Relaxed structures: Ga2Al2NP3

In Ga2Al2NP3, a fraction x of the P atoms was replaced by As. Every composition used one cell of 16 atoms with 6 of these sites, and the atoms and the lattice relaxed.

Ga2Al2NAsP2 (Cm), relaxed in PBE (VASP):
{"group": "Cm", "cell": {"a": 10.432, "b": 7.523, "c": 7.524, "beta": 90.17}, "sites": [["Al", "2a", 0.2942, 0, 0.5266], ["Al", "2a", 0.2966, 0.5, 0.0253], ["Al", "4b", 0.0697, 0.292, 0.8183], ["As", "2a", 0.1805, 0, 0.8169], ["As", "2a", 0.1844, 0.5, 0.3165], ["Ga", "2a", 0.2997, 0, 0.104], ["Ga", "2a", 0.3024, 0.5, 0.6032], ["Ga", "4b", 0.0648, 0.2139, 0.3179], ["N", "2a", 0.1804, 0.5, 0.8232], ["N", "2a", 0.1839, 0, 0.3218], ["P", "4b", 0.4326, 0.2515, 0.0646], ["P", "4b", 0.4327, 0.2457, 0.5697]]}

Ga2Al2NAs2P (Cm), relaxed in PBE (VASP):
{"group": "Cm", "cell": {"a": 10.618, "b": 7.59, "c": 7.596, "beta": 90.12}, "sites": [["Al", "2a", 0.2862, 0, 0.5312], ["Al", "2a", 0.2891, 0.5, 0.0315], ["Al", "4b", 0.077, 0.2874, 0.8181], ["As", "4b", 0.4326, 0.2526, 0.0635], ["As", "4b", 0.4327, 0.2437, 0.5704], ["Ga", "2a", 0.2938, 0, 0.0997], ["Ga", "2a", 0.2971, 0.5, 0.5977], ["Ga", "4b", 0.0709, 0.2191, 0.3176], ["N", "2a", 0.1807, 0.5, 0.8237], ["N", "2a", 0.1836, 0, 0.3214], ["P", "2a", 0.1805, 0, 0.8168], ["P", "2a", 0.1843, 0.5, 0.317]]}

Ga2Al2NAs3 (Cm), relaxed in PBE (VASP):
{"group": "Cm", "cell": {"a": 10.672, "b": 7.686, "c": 7.69, "beta": 90.15}, "sites": [["Al", "2a", 0.0737, 0.5, 0.9752], ["Al", "2a", 0.0765, 0, 0.4747], ["Al", "4b", 0.2906, 0.2934, 0.1818], ["As", "2a", 0.1808, 0.5, 0.6832], ["As", "2a", 0.1848, 0, 0.183], ["As", "4b", 0.4324, 0.2558, 0.43], ["As", "4b", 0.4326, 0.2478, 0.9362], ["Ga", "2a", 0.0663, 0.5, 0.3959], ["Ga", "2a", 0.0696, 0, 0.8943], ["Ga", "4b", 0.2962, 0.2128, 0.6823], ["N", "2a", 0.1815, 0, 0.6784], ["N", "2a", 0.1847, 0.5, 0.1764]]}
